Relaxed structures: TeO2

The amount of Ir in TeO2 was varied, by putting it in place of one Te atom in cells of 48, 24 and 12 atoms. In each cell the atoms and the lattice relaxed.

TeO2 (P41212), relaxed in WC (ABINIT):
{"group": "P4_12_12", "cell": {"a": 4.854, "c": 7.364}, "sites": [["O", "8b", 0.1444, 0.2406, 0.2027], ["Te", "4a", 0.0097, 0.0097, 0]]}

TeO2 (P41212), relaxed in optB88-vdW (CP2K):
{"group": "P4_12_12", "cell": {"a": 4.921, "c": 7.586}, "sites": [["O", "8b", 0.1394, 0.249, 0.1959], ["Te", "4a", 0.0188, 0.0188, 0]]}

Ir substituting for Te in TeO2 (P41212), 6.25% Ir, spin-polarized, relaxed in r2SCAN (our DFT code):
{"group": "C2", "cell": {"a": 13.682, "b": 13.702, "c": 10.063, "beta": 132.13}, "sites": [["Ir", "2a", 0, 0.9869, 0], ["O", "4c", 0.0586, 0.8501, 0.6864], ["O", "4c", 0.0636, 0.3498, 0.6892], ["O", "4c", 0.0677, 0.03, 0.4365], ["O", "4c", 0.0727, 0.5286, 0.4491], ["O", "4c", 0.1173, 0.9843, 0.9495], ["O", "4c", 0.1189, 0.4733, 0.9371], ["O", "4c", 0.1204, 0.3988, 0.1895], ["O", "4c", 0.122, 0.2284, 0.0464], ["O", "4c", 0.1247, 0.8983, 0.195], ["O", "4c", 0.1289, 0.1522, 0.808], ["O", "4c", 0.1298, 0.6518, 0.81], ["O", "4c", 0.1301, 0.7166, 0.0643], ["O", "4c", 0.1518, 0.0835, 0.2565], ["O", "4c", 0.181, 0.2834, 0.5629], ["O", "4c", 0.1866, 0.7678, 0.5731], ["O", "4c", 0.1955, 0.6025, 0.3428], ["Te", "2a", 0, 0.4863, 0], ["Te", "2b", 0, 0.263, 0.5], ["Te", "2b", 0, 0.7621, 0.5], ["Te", "4c", 0.1085, 0.4999, 0.7432], ["Te", "4c", 0.111, 0.0017, 0.7556], ["Te", "4c", 0.1303, 0.2489, 0.2386], ["Te", "4c", 0.1381, 0.7536, 0.254], ["Te", "4c", 0.2392, 0.0091, 0.4776], ["Te", "4c", 0.2461, 0.7382, 0.002]]}

Ir substituting for Te in TeO2 (P41212), 6.25% Ir, spin-polarized, relaxed in PBEsol (our DFT code):
{"group": "C2", "cell": {"a": 13.635, "b": 13.653, "c": 9.924, "beta": 132.78}, "sites": [["Ir", "2a", 0, 0.99, 0], ["O", "4c", 0.0652, 0.848, 0.694], ["O", "4c", 0.0707, 0.0273, 0.4442], ["O", "4c", 0.071, 0.3482, 0.6969], ["O", "4c", 0.0742, 0.5261, 0.4559], ["O", "4c", 0.1179, 0.2326, 0.0413], ["O", "4c", 0.1202, 0.4006, 0.1973], ["O", "4c", 0.1215, 0.9855, 0.956], ["O", "4c", 0.1252, 0.7205, 0.0576], ["O", "4c", 0.1253, 0.9014, 0.2033], ["O", "4c", 0.1262, 0.476, 0.9466], ["O", "4c", 0.1275, 0.1541, 0.802], ["O", "4c", 0.1285, 0.6537, 0.803], ["O", "4c", 0.1438, 0.0827, 0.2464], ["O", "4c", 0.1787, 0.281, 0.5538], ["O", "4c", 0.1851, 0.7646, 0.5653], ["O", "4c", 0.1882, 0.6006, 0.3342], ["Te", "2a", 0, 0.4902, 0], ["Te", "2b", 0, 0.2587, 0.5], ["Te", "2b", 0, 0.7571, 0.5], ["Te", "4c", 0.1143, 0.5005, 0.7447], ["Te", "4c", 0.1144, 0.0012, 0.7555], ["Te", "4c", 0.1249, 0.2487, 0.2386], ["Te", "4c", 0.1347, 0.7516, 0.2565], ["Te", "4c", 0.2392, 0.0039, 0.4771], ["Te", "4c", 0.246, 0.7433, 0.002]]}

Ir substituting for Te in TeO2 (P41212), 12.5% Ir, spin-polarized, relaxed in r2SCAN (our DFT code):
{"group": "C2", "cell": {"a": 15.768, "b": 6.968, "c": 6.877, "beta": 114.6}, "sites": [["Ir", "2a", 0, 0.0347, 0], ["O", "4c", 0.0238, 0.5307, 0.2203], ["O", "4c", 0.027, 0.0464, 0.741], ["O", "4c", 0.0974, 0.6888, 0.6388], ["O", "4c", 0.1052, 0.2125, 0.1418], ["O", "4c", 0.1188, 0.8524, 0.169], ["O", "4c", 0.174, 0.2799, 0.7097], ["O", "4c", 0.2177, 0.9269, 0.9221], ["O", "4c", 0.2273, 0.4676, 0.4157], ["Te", "2b", 0, 0.5159, 0.5], ["Te", "4c", 0.124, 0.4904, 0.1426], ["Te", "4c", 0.125, 0.9963, 0.6511], ["Te", "4c", 0.2368, 0.9828, 0.2336]]}

Ir substituting for Te in TeO2 (P41212), 12.5% Ir, spin-polarized, relaxed in PBEsol (our DFT code):
{"group": "C2", "cell": {"a": 15.611, "b": 6.891, "c": 6.829, "beta": 114.93}, "sites": [["Ir", "2a", 0, 0.0314, 0], ["O", "4c", 0.0211, 0.5251, 0.2132], ["O", "4c", 0.0233, 0.0414, 0.7361], ["O", "4c", 0.0997, 0.6822, 0.6397], ["O", "4c", 0.1076, 0.2097, 0.1391], ["O", "4c", 0.1181, 0.8486, 0.1668], ["O", "4c", 0.1675, 0.2862, 0.6999], ["O", "4c", 0.2208, 0.9296, 0.9241], ["O", "4c", 0.2297, 0.4735, 0.4142], ["Te", "2b", 0, 0.5042, 0.5], ["Te", "4c", 0.1236, 0.4966, 0.1312], ["Te", "4c", 0.1251, 0.9971, 0.6447], ["Te", "4c", 0.2383, 0.9921, 0.2376]]}

Ir substituting for Te in TeO2 (P41212), 25% Ir, relaxed in r2SCAN (our DFT code):
12
Lattice="4.8346 0.0692 -0.0084 0.0692 4.8346 0.0084 -0.0129 0.0129 6.8846" pbc="T T T"
Ir 0.068 0.068 0
O 1.58 3.501 0.233
O 0.868 1.121 1.449
Te 2.311 2.446 1.655
O 3.898 4.336 1.777
O 1.236 3.169 3.089
Te 4.883 4.896 3.442
O 3.156 1.249 3.796
O 4.323 3.91 5.107
Te 2.433 2.324 5.229
O 1.108 0.881 5.435
O 3.489 1.593 6.651

Ir substituting for Te in TeO2 (P41212), 25% Ir, relaxed in PBEsol (our DFT code):
12
Lattice="4.768 0.0436 -0.0106 0.0436 4.768 0.0106 -0.016 0.016 6.8684" pbc="T T T"
Ir 0.043 0.043 0
O 1.52 3.421 0.22
O 0.81 1.083 1.477
Te 2.358 2.395 1.651
O 3.782 4.232 1.715
O 1.251 3.134 3.101
Te 0.02 0.036 3.434
O 3.118 1.267 3.768
Te 2.379 2.374 5.217
O 4.216 3.798 5.154
O 1.067 0.827 5.391
O 3.405 1.536 6.648

Ir substituting for Te in TeO2 (P41212), 25% Ir, relaxed in WC (ABINIT):
12
Lattice="4.7821 0.0263 -0.0106 0.0263 4.7821 0.0106 -0.016 0.016 6.9128" pbc="T T T"
Ir 0.026 0.026 0
O 1.479 3.412 0.2
O 0.773 1.063 1.512
Te 2.413 2.392 1.661
O 3.763 4.189 1.67
O 1.311 3.174 3.164
Te 0.038 0.054 3.456
O 3.158 1.327 3.749
O 4.173 3.779 5.243
Te 2.376 2.429 5.252
O 1.047 0.79 5.401
O 3.396 1.495 6.713

Ir substituting for Te in TeO2 (P41212), 25% Ir, relaxed in optB88-vdW (CP2K):
12
Lattice="4.8529 0.0266 -0.0092 0.0266 4.8529 0.0092 -0.014 0.014 6.9936" pbc="T T T"
Ir 0.037 0.037 0
O 1.501 3.485 0.221
O 0.788 1.095 1.513
Te 2.393 2.453 1.681
O 3.835 4.258 1.713
O 1.312 3.21 3.2
Te 0.025 0.039 3.497
O 3.196 1.326 3.794
Te 2.439 2.407 5.313
O 4.244 3.849 5.281
O 1.081 0.802 5.481
O 3.471 1.515 6.773
